Relaxed structures: InGa2Al3N6

Biaxial strain was applied to InGa2Al3N6 in the (010) plane. Positive strain is tensile. Indices refer to the conventional cell of the ordered crystal (Cm). The atoms and the rest of the lattice relaxed, so that the only stress is the imposed one.

InGa2Al3N6 (Cm), -2.4% biaxial strain in the (010) plane, relaxed in PBE (VASP):
{"group": "Cm", "cell": {"a": 11.638, "b": 3.277, "c": 7.476, "beta": 105.02}, "sites": [["Al", "2a", 0.0525, 0, 0.6064], ["Al", "2a", 0.1065, 0, 0.2275], ["Al", "2a", 0.4491, 0, 0.8874], ["Ga", "2a", 0.2772, 0.5, 0.5504], ["Ga", "2a", 0.3934, 0, 0.2826], ["In", "2a", 0.2222, 0.5, 0.946], ["N", "2a", 0.0869, 0.5, 0.0895], ["N", "2a", 0.1386, 0.5, 0.657], ["N", "2a", 0.2598, 0, 0.3991], ["N", "2a", 0.3344, 0, 0.0182], ["N", "2a", 0.4342, 0.5, 0.7431], ["N", "2a", 0.4851, 0.5, 0.3528]]}

InGa2Al3N6 (Cm), -1.2% biaxial strain in the (010) plane, relaxed in PBE (VASP):
{"group": "Cm", "cell": {"a": 11.781, "b": 3.247, "c": 7.568, "beta": 105.02}, "sites": [["Al", "2a", 0.0522, 0, 0.6063], ["Al", "2a", 0.1063, 0, 0.2281], ["Al", "2a", 0.4487, 0, 0.8883], ["Ga", "2a", 0.2772, 0.5, 0.551], ["Ga", "2a", 0.3928, 0, 0.2821], ["In", "2a", 0.2213, 0.5, 0.9457], ["N", "2a", 0.0865, 0.5, 0.0875], ["N", "2a", 0.14, 0.5, 0.6584], ["N", "2a", 0.2595, 0, 0.3973], ["N", "2a", 0.3353, 0, 0.0195], ["N", "2a", 0.4339, 0.5, 0.7415], ["N", "2a", 0.4863, 0.5, 0.3541]]}

InGa2Al3N6 (Cm), +1.2% biaxial strain in the (010) plane, relaxed in PBE (VASP):
{"group": "Cm", "cell": {"a": 12.067, "b": 3.199, "c": 7.751, "beta": 105.02}, "sites": [["Al", "2a", 0.0516, 0, 0.6061], ["Al", "2a", 0.1061, 0, 0.2288], ["Al", "2a", 0.448, 0, 0.8898], ["Ga", "2a", 0.2769, 0.5, 0.5518], ["Ga", "2a", 0.392, 0, 0.2814], ["In", "2a", 0.22, 0.5, 0.9453], ["N", "2a", 0.0858, 0.5, 0.0844], ["N", "2a", 0.142, 0.5, 0.6608], ["N", "2a", 0.2588, 0, 0.3945], ["N", "2a", 0.3369, 0, 0.0216], ["N", "2a", 0.4335, 0.5, 0.7393], ["N", "2a", 0.4883, 0.5, 0.3562]]}

InGa2Al3N6 (Cm), +2.4% biaxial strain in the (010) plane, relaxed in PBE (VASP):
{"group": "Cm", "cell": {"a": 12.21, "b": 3.18, "c": 7.843, "beta": 105.02}, "sites": [["Al", "2a", 0.0514, 0, 0.606], ["Al", "2a", 0.106, 0, 0.229], ["Al", "2a", 0.4478, 0, 0.8904], ["Ga", "2a", 0.2767, 0.5, 0.5519], ["Ga", "2a", 0.3918, 0, 0.281], ["In", "2a", 0.2195, 0.5, 0.945], ["N", "2a", 0.0855, 0.5, 0.0832], ["N", "2a", 0.1427, 0.5, 0.6619], ["N", "2a", 0.2586, 0, 0.3935], ["N", "2a", 0.3375, 0, 0.0225], ["N", "2a", 0.4334, 0.5, 0.7387], ["N", "2a", 0.4891, 0.5, 0.357]]}

InGa2Al3N6 (Cm), +2.4% biaxial strain in the (010) plane, other dimensions held, relaxed in PBE (VASP):
{"group": "Cm", "cell": {"a": 12.21, "b": 3.221, "c": 7.843, "beta": 105.02}, "sites": [["Al", "2a", 0.0515, 0, 0.6061], ["Al", "2a", 0.1061, 0, 0.2286], ["Al", "2a", 0.4479, 0, 0.8903], ["Ga", "2a", 0.2765, 0.5, 0.5514], ["Ga", "2a", 0.3921, 0, 0.2811], ["In", "2a", 0.2201, 0.5, 0.9452], ["N", "2a", 0.0858, 0.5, 0.084], ["N", "2a", 0.142, 0.5, 0.6613], ["N", "2a", 0.2587, 0, 0.3942], ["N", "2a", 0.3369, 0, 0.0219], ["N", "2a", 0.4336, 0.5, 0.7395], ["N", "2a", 0.4886, 0.5, 0.3564]]}
